Relaxed structures: BN

Sheets with different numbers of (0001) layers were taken from layered BN, stacked as in the bulk. Each sheet stands free in vacuum, and its atoms and in-plane lattice relaxed.

BN (P-6m2), relaxed in LDA (CP2K):
{"group": "P-6m2", "cell": {"a": 2.49, "c": 6.492}, "sites": [["B", "1a", 0, 0, 0], ["B", "1f", "2/3", "1/3", 0.5], ["N", "1d", "1/3", "2/3", 0.5], ["N", "1e", "2/3", "1/3", 0]]}

A sheet of BN (P-6m2), 1 layer, relaxed in rev-vdW-DF2 (VASP):
2
Lattice="2.5094 0 0 -1.2547 2.1732 0 0 0 13" pbc="T T F"
B 0 0 6.5
N 1.255 0.724 6.5

A sheet of BN (P-6m2), 2 layers, relaxed in rev-vdW-DF2 (VASP):
4
Lattice="2.51 0 0 -1.255 2.1737 0 0 0 16.237" pbc="T T F"
B 0 0 6.478
N 1.255 0.725 6.477
B 1.255 0.725 9.759
N 0 1.449 9.76

A sheet of BN (P-6m2), 3 layers, relaxed in rev-vdW-DF2 (VASP):
6
Lattice="2.51 0 0 -1.255 2.1737 0 0 0 19.474" pbc="T T F"
B 0 0 6.464
N 1.255 0.725 6.464
B 1.255 0.725 9.737
N 0 1.449 9.737
B 0 0 13.01
N 1.255 0.725 13.01
